Relaxed structures: PtSi4

One point defect at a time was put into PtSi4: Pt vacancy; Si-on-Pt antisite. The perfect cell has 40 atoms. Its lattice was held, and the atoms relaxed.

A neutral Pt vacancy in PtSi4 (P4/nbm), 40-atom cell, relaxed in PBE (VASP):
{"group": "I422", "cell": {"a": 11.497, "c": 9.236}, "sites": [["Pt", "2a", 0, 0, 0], ["Pt", "4c", 0, 0.5, 0], ["Pt", "8g", 0.2496, 0.2496, 0.5], ["Si", "16k", 0.0726, 0.1554, 0.6206], ["Si", "16k", 0.0773, 0.3289, 0.3619], ["Si", "16k", 0.0795, 0.3282, 0.859], ["Si", "16k", 0.0831, 0.167, 0.1411]]}

A neutral Si-on-Pt antisite in PtSi4 (P4/nbm), 40-atom cell, relaxed in PBE (VASP):
{"group": "I422", "cell": {"a": 11.497, "c": 9.236}, "sites": [["Pt", "2a", 0, 0, 0], ["Pt", "4c", 0, 0.5, 0], ["Pt", "8g", 0.2476, 0.2476, 0.5], ["Si", "2b", 0, 0, 0.5], ["Si", "16k", 0.079, 0.1781, 0.6431], ["Si", "16k", 0.0791, 0.3276, 0.8616], ["Si", "16k", 0.0797, 0.3292, 0.3609], ["Si", "16k", 0.0834, 0.1684, 0.1365]]}
